Relaxed structures: TaWMoS6

One point defect at a time was put into a sheet of TaWMoS6: S vacancy (next to 1 Mo and 2 Ta); S vacancy (next to 1 Ta and 2 W). The perfect cell has 27 atoms. Its lattice was held, and the atoms relaxed.

A sheet of TaWMoS6, relaxed in PBEsol (our DFT code):
27
Lattice="7.2789 6.3081 0 -9.1006 3.155 0 0 0 16.1616" pbc="T T F"
S -1.172 1.41 6.543
S -4.289 2.446 6.522
S -7.274 3.507 6.544
S 1.219 3.506 6.544
S -1.779 4.564 6.543
S -4.896 5.6 6.522
S 3.597 5.599 6.522
S 0.612 6.66 6.544
S -2.386 7.719 6.543
Mo 2.404 2.098 8.082
W -9.064 3.162 8.082
W -0.571 3.161 8.082
Ta -3.668 4.201 8.082
Ta 4.826 4.2 8.082
Mo 1.797 5.253 8.082
W -1.178 6.316 8.082
Ta 4.218 7.355 8.082
Mo 1.189 8.407 8.082
S -1.172 1.41 9.621
S -4.289 2.446 9.642
S -7.274 3.507 9.62
S 1.219 3.506 9.62
S -1.779 4.564 9.621
S -4.896 5.6 9.642
S 3.597 5.599 9.642
S 0.612 6.66 9.62
S -2.386 7.719 9.621

A sheet of TaWMoS6, relaxed in optB88-vdW (CP2K):
27
Lattice="7.3713 6.3889 0 -9.2164 3.1956 0 0 0 16.1616" pbc="T T F"
S -1.191 1.427 6.533
S -4.331 2.48 6.512
S 1.226 3.549 6.528
S -7.375 3.55 6.528
S -1.806 4.622 6.533
S -4.946 5.674 6.512
S 3.656 5.674 6.512
S 0.611 6.744 6.528
S -2.421 7.817 6.533
Mo 2.434 2.125 8.082
W -9.18 3.203 8.082
W -0.579 3.202 8.082
Ta -3.714 4.255 8.082
Ta 4.887 4.254 8.082
Mo 1.819 5.32 8.082
W -1.194 6.397 8.082
Ta 4.272 7.449 8.082
Mo 1.204 8.515 8.082
S -1.191 1.427 9.631
S 1.226 3.549 9.636
S -7.375 3.55 9.636
S -1.806 4.622 9.631
S 0.611 6.744 9.636
S -2.421 7.817 9.631
S -4.331 2.48 9.652
S -4.946 5.674 9.652
S 3.656 5.674 9.652

A neutral S vacancy (next to 1 Mo and 2 Ta) in a sheet of TaWMoS6, 27-atom cell, relaxed in PBEsol (our DFT code):
26
Lattice="7.2789 6.3081 0 -9.1006 3.155 0 0 0 16.1616" pbc="T T F"
S -1.226 1.422 6.542
S -1.825 4.533 6.542
S -4.88 5.519 6.523
S 3.582 5.681 6.523
S -2.378 7.72 6.518
S -7.203 3.484 6.554
S 1.214 3.505 6.552
S 0.669 6.708 6.554
W -9.059 3.163 8.049
Ta 4.807 4.197 8.029
W -1.172 6.317 8.049
Ta -3.09 1.099 8.111
Mo -6.052 2.106 8.132
W -0.598 3.156 8.083
Ta -3.675 4.141 8.111
Mo -6.684 5.235 8.085
Mo 1.801 5.275 8.085
S -1.185 1.385 9.618
S -7.283 3.49 9.629
S 1.214 3.505 9.606
S -1.801 4.583 9.618
S -4.867 5.598 9.633
S 3.624 5.612 9.633
S 0.598 6.672 9.629
S -2.395 7.717 9.567
S -4.288 2.446 9.715

A neutral S vacancy (next to 1 Mo and 2 Ta) in a sheet of TaWMoS6, 27-atom cell, relaxed in r2SCAN (our DFT code):
26
Lattice="7.3697 6.3834 0 -9.2128 3.1912 0 0 0 16.1616" pbc="T T F"
S -1.238 1.434 6.55
S -1.846 4.592 6.55
S -4.933 5.584 6.528
S 3.634 5.75 6.528
S -2.411 7.81 6.526
S -7.294 3.525 6.557
S 1.222 3.545 6.555
S 0.677 6.785 6.557
Ta 4.863 4.246 8.035
Ta -3.133 1.121 8.112
Mo -6.122 2.131 8.131
W -9.163 3.198 8.051
W -0.611 3.192 8.079
Ta -3.722 4.179 8.112
Mo -6.768 5.296 8.084
Mo 1.823 5.336 8.084
W -1.18 6.396 8.051
S -1.199 1.401 9.609
S -7.372 3.531 9.626
S 1.219 3.545 9.599
S -1.822 4.637 9.609
S -4.923 5.662 9.629
S 3.672 5.681 9.629
S 0.607 6.751 9.626
S -2.427 7.807 9.56
S -4.337 2.475 9.717

A neutral S vacancy (next to 1 Mo and 2 Ta) in a sheet of TaWMoS6, 27-atom cell, relaxed in optB88-vdW (CP2K):
26
Lattice="7.3713 6.3889 0 -9.2164 3.1956 0 0 0 16.1616" pbc="T T F"
S -1.245 1.44 6.532
S -7.309 3.53 6.534
S 1.22 3.548 6.535
S -1.852 4.59 6.532
S -4.929 5.595 6.512
S 3.642 5.754 6.512
S 0.665 6.788 6.534
S -2.415 7.818 6.506
Ta 4.873 4.251 8.033
Ta -3.121 1.108 8.116
Mo -6.13 2.133 8.123
W -9.177 3.202 8.051
W -0.607 3.196 8.084
Ta -3.717 4.202 8.116
Mo -6.771 5.303 8.084
Mo 1.823 5.341 8.084
W -1.191 6.399 8.051
S -1.2 1.404 9.631
S -7.381 3.535 9.642
S 1.222 3.548 9.623
S -1.823 4.64 9.631
S -4.919 5.675 9.646
S 3.68 5.683 9.646
S 0.6 6.755 9.642
S -2.429 7.815 9.579
S -4.33 2.48 9.712

A neutral S vacancy (next to 1 Ta and 2 W) in a sheet of TaWMoS6, 27-atom cell, relaxed in PBEsol (our DFT code):
26
Lattice="7.2789 6.3081 0 -9.1006 3.155 0 0 0 16.1616" pbc="T T F"
S -4.243 2.473 6.525
S -7.282 3.505 6.515
S 1.156 3.536 6.542
S -4.843 5.592 6.525
S 3.599 5.6 6.539
S 0.565 6.609 6.542
S -1.179 1.472 6.55
S -2.37 7.658 6.55
Mo 2.404 2.102 8.046
Mo 1.191 8.404 8.046
Ta -3.048 1.062 8.093
W -9.068 3.161 8.058
W -0.583 3.189 8.12
Ta -3.632 4.208 8.119
Mo 1.774 5.248 8.087
W -1.179 6.286 8.12
Ta -4.258 7.346 8.093
S -1.151 1.414 9.625
S -4.308 2.462 9.631
S -7.275 3.506 9.572
S 1.215 3.481 9.621
S -1.785 4.563 9.635
S -4.908 5.577 9.631
S 3.591 5.598 9.638
S 0.599 6.682 9.621
S -2.366 7.723 9.625

A neutral S vacancy (next to 1 Ta and 2 W) in a sheet of TaWMoS6, 27-atom cell, relaxed in r2SCAN (our DFT code):
26
Lattice="7.3697 6.3834 0 -9.2128 3.1912 0 0 0 16.1616" pbc="T T F"
S -4.293 2.504 6.53
S -7.372 3.546 6.522
S 1.169 3.576 6.546
S -4.899 5.656 6.53
S 3.651 5.668 6.548
S 0.57 6.689 6.546
S -1.192 1.482 6.557
S -2.399 7.756 6.557
Mo 2.432 2.127 8.05
Mo 1.204 8.502 8.05
Ta -3.084 1.079 8.092
W -9.174 3.199 8.059
W -0.579 3.215 8.118
Ta -3.697 4.253 8.126
Mo 1.793 5.31 8.088
W -1.188 6.375 8.118
Ta -4.306 7.427 8.092
S -1.167 1.426 9.621
S -4.358 2.487 9.634
S -7.368 3.546 9.569
S 1.226 3.522 9.62
S -1.809 4.617 9.59
S -4.966 5.648 9.634
S 3.643 5.666 9.629
S 0.603 6.759 9.62
S -2.397 7.818 9.621

A neutral S vacancy (next to 1 Ta and 2 W) in a sheet of TaWMoS6, 27-atom cell, relaxed in optB88-vdW (CP2K):
26
Lattice="7.3713 6.3889 0 -9.2164 3.1956 0 0 0 16.1616" pbc="T T F"
S -1.198 1.486 6.54
S -4.285 2.509 6.513
S -7.38 3.549 6.5
S 1.163 3.579 6.525
S -4.893 5.664 6.513
S 3.657 5.674 6.526
S 0.564 6.693 6.525
S -2.406 7.76 6.54
Mo 2.434 2.128 8.048
Mo 1.205 8.512 8.048
Ta -3.086 1.076 8.09
W -9.183 3.202 8.059
W -0.589 3.226 8.118
Ta -3.682 4.261 8.119
Mo 1.796 5.316 8.086
W -1.195 6.37 8.118
Ta -4.311 7.44 8.09
S -1.175 1.428 9.636
S -4.349 2.493 9.645
S 1.223 3.527 9.639
S -7.374 3.55 9.591
S -1.811 4.621 9.632
S -4.957 5.655 9.645
S 3.65 5.672 9.647
S 0.6 6.763 9.639
S -2.406 7.822 9.636
